Relaxed structures: ZrRuAu2

In ZrRuAu2, every Au atom was replaced by Cu, Zn or Ag. Each began in the structure of ZrRuAu2, and the atoms and the lattice relaxed within its symmetry.

ZrRuAu2 (P4/mmm), relaxed in AM05 (VASP):
{"group": "P4/mmm", "cell": {"a": 3.888, "c": 4.344}, "sites": [["Au", "2e", 0, 0.5, 0.5], ["Ru", "1c", 0.5, 0.5, 0], ["Zr", "1a", 0, 0, 0]]}

ZrRuAu2 (P4/mmm), relaxed in r2SCAN+SOC (our DFT code):
{"group": "P4/mmm", "cell": {"a": 3.919, "c": 4.377}, "sites": [["Au", "2e", 0, 0.5, 0.5], ["Ru", "1c", 0.5, 0.5, 0], ["Zr", "1a", 0, 0, 0]]}

ZrRuAu2 (P4/mmm), relaxed in vdW-DF-cx (SIESTA):
{"group": "P4/mmm", "cell": {"a": 3.921, "c": 4.355}, "sites": [["Au", "2e", 0, 0.5, 0.5], ["Ru", "1c", 0.5, 0.5, 0], ["Zr", "1a", 0, 0, 0]]}

ZrRuCu2 (P4/mmm), relaxed in PBEsol (our DFT code):
{"group": "P4/mmm", "cell": {"a": 3.702, "c": 4.119}, "sites": [["Cu", "2e", 0, 0.5, 0.5], ["Ru", "1c", 0.5, 0.5, 0], ["Zr", "1a", 0, 0, 0]]}

ZrRuCu2 (P4/mmm), relaxed in AM05 (VASP):
{"group": "P4/mmm", "cell": {"a": 3.698, "c": 4.123}, "sites": [["Cu", "2e", 0, 0.5, 0.5], ["Ru", "1c", 0.5, 0.5, 0], ["Zr", "1a", 0, 0, 0]]}

ZrRuCu2 (P4/mmm), relaxed in r2SCAN+SOC (our DFT code):
{"group": "P4/mmm", "cell": {"a": 3.718, "c": 4.162}, "sites": [["Cu", "2e", 0, 0.5, 0.5], ["Ru", "1c", 0.5, 0.5, 0], ["Zr", "1a", 0, 0, 0]]}

ZrRuCu2 (P4/mmm), relaxed in vdW-DF-cx (SIESTA):
{"group": "P4/mmm", "cell": {"a": 3.709, "c": 4.144}, "sites": [["Cu", "2e", 0, 0.5, 0.5], ["Ru", "1c", 0.5, 0.5, 0], ["Zr", "1a", 0, 0, 0]]}

ZrRuZn2 (P4/mmm), relaxed in PBEsol (our DFT code):
{"group": "P4/mmm", "cell": {"a": 3.761, "c": 4.351}, "sites": [["Ru", "1c", 0.5, 0.5, 0], ["Zn", "2e", 0, 0.5, 0.5], ["Zr", "1a", 0, 0, 0]]}

ZrRuZn2 (P4/mmm), relaxed in AM05 (VASP):
{"group": "P4/mmm", "cell": {"a": 3.759, "c": 4.352}, "sites": [["Ru", "1c", 0.5, 0.5, 0], ["Zn", "2e", 0, 0.5, 0.5], ["Zr", "1a", 0, 0, 0]]}

ZrRuZn2 (P4/mmm), relaxed in r2SCAN+SOC (our DFT code):
{"group": "P4/mmm", "cell": {"a": 3.783, "c": 4.389}, "sites": [["Ru", "1c", 0.5, 0.5, 0], ["Zn", "2e", 0, 0.5, 0.5], ["Zr", "1a", 0, 0, 0]]}

ZrRuZn2 (P4/mmm), relaxed in vdW-DF-cx (SIESTA):
{"group": "P4/mmm", "cell": {"a": 3.775, "c": 4.391}, "sites": [["Ru", "1c", 0.5, 0.5, 0], ["Zn", "2e", 0, 0.5, 0.5], ["Zr", "1a", 0, 0, 0]]}

ZrRuAg2 (P4/mmm), relaxed in PBEsol (our DFT code):
{"group": "P4/mmm", "cell": {"a": 3.817, "c": 4.517}, "sites": [["Ag", "2e", 0, 0.5, 0.5], ["Ru", "1c", 0.5, 0.5, 0], ["Zr", "1a", 0, 0, 0]]}

ZrRuAg2 (P4/mmm), relaxed in AM05 (VASP):
{"group": "P4/mmm", "cell": {"a": 3.812, "c": 4.511}, "sites": [["Ag", "2e", 0, 0.5, 0.5], ["Ru", "1c", 0.5, 0.5, 0], ["Zr", "1a", 0, 0, 0]]}

ZrRuAg2 (P4/mmm), relaxed in r2SCAN+SOC (our DFT code):
{"group": "P4/mmm", "cell": {"a": 3.832, "c": 4.596}, "sites": [["Ag", "2e", 0, 0.5, 0.5], ["Ru", "1c", 0.5, 0.5, 0], ["Zr", "1a", 0, 0, 0]]}

ZrRuAg2 (P4/mmm), relaxed in vdW-DF-cx (SIESTA):
{"group": "P4/mmm", "cell": {"a": 3.834, "c": 4.546}, "sites": [["Ag", "2e", 0, 0.5, 0.5], ["Ru", "1c", 0.5, 0.5, 0], ["Zr", "1a", 0, 0, 0]]}

ZrRuZn2 (P4/mmm), held on the lattice of ZrRuAu2, relaxed in r2SCAN (our DFT code):
{"group": "P4/mmm", "cell": {"a": 3.92, "c": 4.396}, "sites": [["Ru", "1c", 0.5, 0.5, 0], ["Zn", "2e", 0, 0.5, 0.5], ["Zr", "1a", 0, 0, 0]]}

ZrRuZn2 (P4/mmm), held on the lattice of ZrRuAu2, relaxed in PBEsol (our DFT code):
{"group": "P4/mmm", "cell": {"a": 3.896, "c": 4.352}, "sites": [["Ru", "1c", 0.5, 0.5, 0], ["Zn", "2e", 0, 0.5, 0.5], ["Zr", "1a", 0, 0, 0]]}

ZrRuZn2 (P4/mmm), held on the lattice of ZrRuAu2, relaxed in AM05 (VASP):
{"group": "P4/mmm", "cell": {"a": 3.889, "c": 4.343}, "sites": [["Ru", "1c", 0.5, 0.5, 0], ["Zn", "2e", 0, 0.5, 0.5], ["Zr", "1a", 0, 0, 0]]}

ZrRuZn2 (P4/mmm), held on the lattice of ZrRuAu2, relaxed in r2SCAN+SOC (our DFT code):
{"group": "P4/mmm", "cell": {"a": 3.919, "c": 4.377}, "sites": [["Ru", "1c", 0.5, 0.5, 0], ["Zn", "2e", 0, 0.5, 0.5], ["Zr", "1a", 0, 0, 0]]}

ZrRuZn2 (P4/mmm), held on the lattice of ZrRuAu2, relaxed in vdW-DF-cx (SIESTA):
{"group": "P4/mmm", "cell": {"a": 3.921, "c": 4.355}, "sites": [["Ru", "1c", 0.5, 0.5, 0], ["Zn", "2e", 0, 0.5, 0.5], ["Zr", "1a", 0, 0, 0]]}
